Relaxed structures: TaO2

Hydrostatic pressure was applied to TaO2. The atoms and the lattice relaxed at each pressure.

TaO2 (P42/mnm), unstable to distortion according to a learned potential, relaxed in PBEsol (VASP):
{"group": "P4_2/mnm", "cell": {"a": 4.955, "c": 2.854}, "sites": [["O", "4f", 0.2134, 0.2134, 0], ["Ta", "2b", 0, 0, 0.5]]}

TaO2 (P42/mnm), unstable to distortion according to a learned potential, relaxed in rSCAN (VASP):
{"group": "P4_2/mnm", "cell": {"a": 4.96, "c": 2.862}, "sites": [["O", "4f", 0.2144, 0.2144, 0], ["Ta", "2b", 0, 0, 0.5]]}

TaO2 (P42/mnm), at 3 GPa, relaxed in PBEsol (VASP):
{"group": "P4_2/mnm", "cell": {"a": 4.938, "c": 2.843}, "sites": [["O", "4f", 0.2136, 0.2136, 0], ["Ta", "2b", 0, 0, 0.5]]}

TaO2 (P42/mnm), at 3 GPa, relaxed in rSCAN (VASP):
{"group": "P4_2/mnm", "cell": {"a": 4.944, "c": 2.851}, "sites": [["O", "4f", 0.2146, 0.2146, 0], ["Ta", "2b", 0, 0, 0.5]]}

TaO2 (P42/mnm), at 6 GPa, relaxed in rSCAN (VASP):
{"group": "P4_2/mnm", "cell": {"a": 4.929, "c": 2.84}, "sites": [["O", "4f", 0.2148, 0.2148, 0], ["Ta", "2b", 0, 0, 0.5]]}

TaO2 (P42/mnm), at 9 GPa, relaxed in PBEsol (VASP):
{"group": "P4_2/mnm", "cell": {"a": 4.908, "c": 2.821}, "sites": [["O", "4f", 0.2141, 0.2141, 0], ["Ta", "2b", 0, 0, 0.5]]}

TaO2 (P42/mnm), at 9 GPa, relaxed in rSCAN (VASP):
{"group": "P4_2/mnm", "cell": {"a": 4.914, "c": 2.83}, "sites": [["O", "4f", 0.2149, 0.2149, 0], ["Ta", "2b", 0, 0, 0.5]]}
